Ba5Bi2OSe (P4/mmm)

The starting structure is a calculated one from the Alexandria database (agm005150328).

How was it computed?
Structure relaxed by r2SCAN in the program VASP. Also run on that structure: the hybrid HSE06 (VASP). Relaxed separately: PBEsol (VASP) and the machine-learned potential MACE-MPA-0.

Computing times, on virtual CPUs of a shared Intel Xeon server
Method | k-points | One run
r2SCAN (VASP) | 6×6×3 | 4.8 min on 4 CPUs
PBEsol (VASP) | 6×6×3 | 7.2 min on 1 CPU
LAK (VASP) | 6×6×3 | 12 min on 2 CPUs
HSE06 (VASP) | 4×4×2 | 16 min on 16 CPUs
HSE03 (VASP) | 4×4×2 | 17 min on 16 CPUs
MACE-MPA-0 | n/a | under 1 s on 1 CPU
One run is the wall time to compute the 9-atom cell from scratch, at fixed geometry with those k-points, plus any analysis of its bands, orbitals and charges, which differs between methods.

Spin-orbit coupling is left out of the properties listed below, though the crystal holds Bi.

What does the calculation predict?
Property | r2SCAN | HSE06 | PBEsol | MACE-MPA-0
Band gap (eV) | 0.83 | 1.07 | 0.41 | n/a
Formation energy (eV/atom) | −1.817 | n/a | −1.589 | −1.535
Volume per atom (Å³) | 38.13 | n/a | 36.59 | 39.10
Bulk modulus (GPa) | 35 | n/a | 36 | 30
Harmonic-mean electron mass (m_e) | 0.251 | n/a | n/a | n/a
Harmonic-mean hole mass (m_e) | 0.24 | n/a | n/a | n/a
Shear modulus (GPa) | 21 | n/a | 20 | 17

In r2SCAN the gap is direct; the valence edge is mainly Bi p; the conduction edge is mainly Ba d. SG4 in the program VASP disagrees on the harmonic-mean electron mass, giving 0.154 m_e.

What is known of its stability?
At 0 K, MACE-MPA-0 finds it unstable, with imaginary vibration at the zone centre (down to 43i cm⁻¹).

Where are the atoms?
The crystal is tetragonal (P4/mmm). Its primitive cell in extended XYZ format, in Å:
9
Lattice="5.2129 0 0 0 5.2129 0 0 0 12.6276" pbc="T T T"
O 2.606 2.606 6.314
Se 2.606 2.606 0
Ba 0 0 0
Ba 0 2.606 6.314
Ba 2.606 0 6.314
Ba 2.606 2.606 3.154
Ba 2.606 2.606 9.474
Bi 0 0 3.673
Bi 0 0 8.954